Relaxed structures: Mo2SeTe3

Sheets with different numbers of (100) layers were taken from layered Mo2SeTe3, stacked as in the bulk. Indices refer to the conventional cell of the ordered crystal (Cm). On the hexagonal axes of the simpler crystal in which Se and Te aren't told apart, (100) is of the type {0001}. Each sheet stands free in vacuum, and its atoms and in-plane lattice relaxed.

Mo2SeTe3 (Cm), relaxed in rVV10:
{"group": "Cm", "cell": {"a": 28.722, "b": 3.537, "c": 6.12, "beta": 102.02}, "sites": [["Mo", "2a", 0.1234, 0, 0.7965], ["Mo", "2a", 0.1238, 0.5, 0.2827], ["Mo", "2a", 0.3732, 0, 0.7133], ["Mo", "2a", 0.3735, 0.5, 0.2017], ["Se", "2a", 0.0656, 0.5, 0.8996], ["Se", "2a", 0.3156, 0, 0.985], ["Te", "2a", 0.0585, 0, 0.393], ["Te", "2a", 0.1884, 0, 0.5218], ["Te", "2a", 0.1909, 0.5, 0.0196], ["Te", "2a", 0.308, 0.5, 0.4761], ["Te", "2a", 0.4385, 0.5, 0.6046], ["Te", "2a", 0.4405, 0, 0.1061]]}

A sheet of Mo2SeTe3 (Cm), 1 layer, relaxed in r2SCAN+rVV10:
6
Lattice="6.0198 0.0008 0 -0.0005 3.4778 0 0 0 16.7196" pbc="T T F"
Te 5.022 1.74 6.529
Te 2.022 0 6.589
Mo 4.058 0.001 8.381
Mo 0.98 1.739 8.384
Se 5.024 1.74 9.97
Te 2.023 0 10.197

A sheet of Mo2SeTe3 (Cm), 1 layer, relaxed in rVV10:
6
Lattice="6.1084 0.0009 0 -0.0005 3.5306 0 0 0 16.7196" pbc="T T F"
Te 5.096 1.766 6.496
Te 2.052 0 6.558
Mo 4.118 0.001 8.382
Mo 0.994 1.766 8.385
Se 5.098 1.766 10
Te 2.053 0 10.229

A sheet of Mo2SeTe3 (Cm), 2 layers, relaxed in r2SCAN+rVV10:
12
Lattice="6.0225 0.0008 0 -0.0005 3.4788 0 0 0 23.7267" pbc="T T F"
Te 5.031 1.74 6.53
Te 2.032 3.479 6.591
Mo 0.985 1.739 8.383
Mo 4.07 3.479 8.383
Se 5.035 1.74 9.979
Te 2.029 3.479 10.192
Te 4.071 0.001 13.539
Te 1.037 1.74 13.604
Mo 2.088 0.001 15.394
Mo 5.026 1.741 15.399
Se 4.06 0.001 16.986
Te 1.044 1.74 17.208

A sheet of Mo2SeTe3 (Cm), 2 layers, relaxed in rVV10:
12
Lattice="6.1142 0.0009 0 -0.0005 3.5335 0 0 0 23.7267" pbc="T T F"
Te 5.104 1.767 6.49
Te 2.06 0 6.553
Mo 4.13 0.001 8.376
Mo 0.996 1.767 8.375
Se 5.109 1.767 10.001
Te 2.057 0 10.214
Te 4.137 0.001 13.514
Te 1.055 1.767 13.583
Mo 2.124 0.001 15.402
Mo 5.104 1.768 15.409
Se 4.124 0.001 17.024
Te 1.064 1.767 17.246

A sheet of Mo2SeTe3 (Cm), 3 layers, relaxed in r2SCAN+rVV10:
18
Lattice="6.0233 0.0008 0 -0.0005 3.4795 0 0 0 30.7601" pbc="T T F"
Te 5.022 1.747 6.531
Te 2.023 0.006 6.592
Mo 4.061 0.007 8.383
Mo 0.976 1.746 8.383
Se 5.026 1.746 9.979
Te 2.021 0.006 10.192
Te 4.078 3.478 13.539
Te 1.042 1.738 13.605
Mo 5.029 1.739 15.4
Mo 2.097 3.478 15.393
Se 4.066 3.478 16.995
Te 1.051 1.738 17.201
Te 5.095 1.737 20.626
Te 2.085 3.476 20.571
Mo 1.112 1.736 22.418
Mo 4.059 3.477 22.429
Se 2.079 3.476 24.008
Te 5.104 1.737 24.238

A sheet of Mo2SeTe3 (Cm), 3 layers, relaxed in rVV10:
18
Lattice="6.1158 0.0009 0 -0.0005 3.5347 0 0 0 30.7601" pbc="T T F"
Te 5.106 1.764 6.487
Te 2.061 3.531 6.549
Mo 0.997 1.764 8.371
Mo 4.131 3.531 8.372
Se 5.111 1.764 9.997
Te 2.057 3.531 10.209
Te 4.143 0.001 13.507
Te 1.057 1.768 13.577
Mo 2.132 0 15.393
Mo 5.104 1.768 15.402
Se 4.128 0.001 17.027
Te 1.067 1.768 17.23
Te 2.112 0.005 20.552
Te 5.165 1.773 20.607
Mo 4.116 0.005 22.442
Mo 1.122 1.772 22.43
Se 2.104 0.005 24.049
Te 5.175 1.773 24.282
